Magnetic moments of LaCr2P2 (Pmmn)

The starting structure is that of LaNi2As2 (P4/nmm), with Ni replaced by Cr, and As replaced by P.

VASP relaxed the atoms and the lattice in PBE, with PBE PAW potentials (P, Cr_pv, La), a 520 eV cutoff, Gaussian smearing of 0.1 eV and 6×6×3 k-points along the computed cell's own vectors. The spins are collinear and spin–orbit coupling is left out, so no moment has an orbital part. An atom's moment is the part within a sphere round it, so the atoms' moments needn't add up to the cell's. In a test, such moments on V to Ni lay typically 0.2 to 0.4 μB from measured ordered moments. In a test, a search of spin orders like the one below ended with antiparallel spins for three in four known antiferromagnets, and with parallel ones for seven in eight ferromagnets.

Computing times, on virtual CPUs of a shared Intel Xeon server
Method | k-points | Work | Runs | Total CPU time
PBE (VASP) | 6×6×3 | 1 cell of 10 atoms, relaxed | 13 | 4.5 h
A total includes any relaxation, mostly from another method's geometry, and further runs for band edges, spin states, other properties or references, whose cells and meshes can differ.

The relaxed crystal lies within 0.1 Å of the higher symmetry P4/nmm. In a test of crystals so near a higher symmetry, about one in twenty had stopped over 1 meV per atom short of its minimum. The PBE formation energy is against the pure elements, each relaxed by the same method, and has no fitted corrections. In a test on known compounds, such values lay typically 0.05 eV per atom from measured enthalpies, and over 0.18 in one case of ten. It doesn't show whether the crystal is stable against other compounds.

Net spin moment of the 10-atom cell: PBE gives 0.00 μB
Formation energy: PBE gives −0.634 eV/atom
Volume: PBE gives 17.75 Å³ per atom

In PBE the state given has antiparallel spins that cancel, and no gap or one of under 0.1 eV. Its spins started with sizes of 3 μB on Cr. The crystal was first relaxed from a start with parallel spins, and two other patterns of signs were then tried at that geometry. The lower lay 66 meV per atom of Cr below the first state, so it was relaxed in its turn and is the one given. The first had parallel spins, with a net moment of 10.82 μB for this cell. An order that wasn't tried may lie lower. The relaxation kept the symmetry of the atoms and their starting spins. Any distortions of under 0.02 Å were then averaged out. The crystal started in the space group P4/nmm and ended in Pmmn. That change may belong to this one state at 0 K, and need not be seen in a sample.

The crystal is orthorhombic (Pmmn). Its 10-atom cell in fractional coordinates:
a, b, c = 4.346, 4.263, 9.583 Å; α, β, γ = 90°, 90°, 90°
P 0.5 0 0.638
P 0 0.5 0.362
P 0 0 0.9954
P 0.5 0.5 0.0046
Cr 0.5 0 0.8946
Cr 0 0.5 0.1054
Cr 0 0 0.501
Cr 0.5 0.5 0.499
La 0 0.5 0.763
La 0.5 0 0.237

Spin moments in μB, in the same order of atoms:
PBE: −0.02 0.02 0.01 −0.01 2.59 −2.59 3.11 −3.11 0.08 −0.08